TiVCu3In3 (P4mm)

The starting structure is that of VZn3 (Pm-3m), with half of the V replaced by Ti and Zn replaced by equal parts of Cu and In in one ordered arrangement.

Method
We optimised the atoms and lattice with plane-wave PBEsol in GPAW, keeping the symmetry. For comparison we relaxed it with the machine-learned potential SevenNet-0.

Computing times, on virtual CPUs of a shared server
Method | k-points | One run
PBEsol (GPAW) | 8×8×5 | 79 s on 4 CPUs
MS2 (VASP) | 8×8×5 | not given
SevenNet-0 | n/a | under 1 s on 1 CPU
One run is the wall time to compute the 8-atom cell from scratch, at fixed geometry with those k-points, plus any analysis of its bands, orbitals and charges, which differs between methods.

The density of states is a broadened average over interpolated bands, and can be 20% or more from the value at the Fermi level itself.

Structure
The crystal is tetragonal (P4mm). Its primitive cell in POSCAR format:
TiVCu3In3
1.0
4.2443 0 0
0 -4.2443 0
0 0 -7.0817
Ti V Cu In
1 1 3 3
Direct
0 0 0.9898
0 0 0.5312
0.5 0 0.7206
0 0.5 0.7206
0.5 0.5 0.5334
0.5 0.5 0.9437
0.5 0 0.2804
0 0.5 0.2804

Properties
Formation energy (eV/atom): PBEsol gives 0.048, SevenNet-0 gives 0.046
Volume per atom (Å³): PBEsol gives 15.95, SevenNet-0 gives 16.49
Bulk modulus (GPa): SevenNet-0 gives 94
Density of states at E_F (states/eV per atom): PBEsol gives 0.72

It has no band gap in PBEsol, and the states at the Fermi level are mainly V d and Ti d.

Stability
At 0 K, SevenNet-0 finds no imaginary vibration in a supercell of 32 atoms. In PBEsol it is unstable against its elements.